Relaxed structures: CdO

In CdO, one Cd atom in 16 was replaced by V, Ge or W. All runs used one cell of 32 atoms, in which the atoms and the lattice relaxed.

CdO (Fm-3m), relaxed in optB88-vdW (CP2K):
{"group": "Fm-3m", "cell": {"a": 4.776}, "sites": [["Cd", "4a", 0, 0, 0], ["O", "4b", 0, 0, 0.5]]}

V substituting for Cd in CdO (Fm-3m), 1 in 16, spin-polarized, relaxed in r2SCAN (our DFT code) (doubtful: the run may have ended in a false, metastable or unconverged electronic or spin state):
{"group": "Im-3m", "cell": {"a": 9.381}, "sites": [["Cd", "6b", 0, 0, 0.5], ["Cd", "24h", 0, 0.2487, 0.2487], ["O", "8c", 0.25, 0.25, 0.25], ["O", "12d", 0, 0.25, 0.5], ["O", "12e", 0, 0, 0.2269], ["V", "2a", 0, 0, 0]]}

V substituting for Cd in CdO (Fm-3m), 1 in 16, spin-polarized, relaxed in PBEsol (our DFT code):
{"group": "Im-3m", "cell": {"a": 9.363}, "sites": [["Cd", "6b", 0, 0, 0.5], ["Cd", "24h", 0, 0.2489, 0.2489], ["O", "8c", 0.25, 0.25, 0.25], ["O", "12d", 0, 0.25, 0.5], ["O", "12e", 0, 0, 0.217], ["V", "2a", 0, 0, 0]]}

V substituting for Cd in CdO (Fm-3m), 1 in 16, spin-polarized, relaxed in r2SCAN+rVV10 (our DFT code) (doubtful: the run may have ended in a false, metastable or unconverged electronic or spin state):
{"group": "Im-3m", "cell": {"a": 9.344}, "sites": [["Cd", "6b", 0, 0, 0.5], ["Cd", "24h", 0, 0.2487, 0.2487], ["O", "8c", 0.25, 0.25, 0.25], ["O", "12d", 0, 0.25, 0.5], ["O", "12e", 0, 0, 0.2274], ["V", "2a", 0, 0, 0]]}

Ge substituting for Cd in CdO (Fm-3m), 1 in 16, relaxed in r2SCAN (our DFT code):
{"group": "Im-3m", "cell": {"a": 9.41}, "sites": [["Cd", "6b", 0, 0, 0.5], ["Cd", "24h", 0, 0.249, 0.249], ["Ge", "2a", 0, 0, 0], ["O", "8c", 0.25, 0.25, 0.25], ["O", "12d", 0, 0.25, 0.5], ["O", "12e", 0, 0, 0.2084]]}

Ge substituting for Cd in CdO (Fm-3m), 1 in 16, relaxed in PBEsol (our DFT code):
{"group": "Im-3m", "cell": {"a": 9.379}, "sites": [["Cd", "6b", 0, 0, 0.5], ["Cd", "24h", 0, 0.2491, 0.2491], ["Ge", "2a", 0, 0, 0], ["O", "8c", 0.25, 0.25, 0.25], ["O", "12d", 0, 0.25, 0.5], ["O", "12e", 0, 0, 0.2097]]}

Ge substituting for Cd in CdO (Fm-3m), 1 in 16, relaxed in r2SCAN+rVV10 (our DFT code):
{"group": "Im-3m", "cell": {"a": 9.373}, "sites": [["Cd", "6b", 0, 0, 0.5], ["Cd", "24h", 0, 0.2492, 0.2492], ["Ge", "2a", 0, 0, 0], ["O", "8c", 0.25, 0.25, 0.25], ["O", "12d", 0, 0.25, 0.5], ["O", "12e", 0, 0, 0.209]]}

Ge substituting for Cd in CdO (Fm-3m), 1 in 16, relaxed in HSE06 (our DFT code):
{"group": "Im-3m", "cell": {"a": 9.415}, "sites": [["Cd", "6b", 0, 0, 0.5], ["Cd", "24h", 0, 0.2489, 0.2489], ["Ge", "2a", 0, 0, 0], ["O", "8c", 0.25, 0.25, 0.25], ["O", "12d", 0, 0.25, 0.5], ["O", "12e", 0, 0, 0.2077]]}

W substituting for Cd in CdO (Fm-3m), 1 in 16, relaxed in r2SCAN (our DFT code):
{"group": "Im-3m", "cell": {"a": 9.511}, "sites": [["Cd", "6b", 0, 0, 0.5], ["Cd", "24h", 0, 0.2537, 0.2537], ["O", "8c", 0.25, 0.25, 0.25], ["O", "12d", 0, 0.25, 0.5], ["O", "12e", 0, 0, 0.2076], ["W", "2a", 0, 0, 0]]}

W substituting for Cd in CdO (Fm-3m), 1 in 16, relaxed in PBEsol (our DFT code):
{"group": "Im-3m", "cell": {"a": 9.476}, "sites": [["Cd", "6b", 0, 0, 0.5], ["Cd", "24h", 0, 0.2538, 0.2538], ["O", "8c", 0.25, 0.25, 0.25], ["O", "12d", 0, 0.25, 0.5], ["O", "12e", 0, 0, 0.2078], ["W", "2a", 0, 0, 0]]}

W substituting for Cd in CdO (Fm-3m), 1 in 16, relaxed in r2SCAN+rVV10 (our DFT code):
{"group": "Im-3m", "cell": {"a": 9.469}, "sites": [["Cd", "6b", 0, 0, 0.5], ["Cd", "24h", 0, 0.2536, 0.2536], ["O", "8c", 0.25, 0.25, 0.25], ["O", "12d", 0, 0.25, 0.5], ["O", "12e", 0, 0, 0.2086], ["W", "2a", 0, 0, 0]]}

W substituting for Cd in CdO (Fm-3m), 1 in 16, relaxed in HSE06 (our DFT code):
{"group": "Im-3m", "cell": {"a": 9.533}, "sites": [["Cd", "6b", 0, 0, 0.5], ["Cd", "24h", 0, 0.2544, 0.2544], ["O", "8c", 0.25, 0.25, 0.25], ["O", "12d", 0, 0.25, 0.5], ["O", "12e", 0, 0, 0.2048], ["W", "2a", 0, 0, 0]]}

W substituting for Cd in CdO (Fm-3m), 1 in 16, relaxed in optB88-vdW (CP2K):
{"group": "Im-3m", "cell": {"a": 9.647}, "sites": [["Cd", "6b", 0, 0, 0.5], ["Cd", "24h", 0, 0.2535, 0.2535], ["O", "8c", 0.25, 0.25, 0.25], ["O", "12d", 0, 0.25, 0.5], ["O", "12e", 0, 0, 0.2046], ["W", "2a", 0, 0, 0]]}
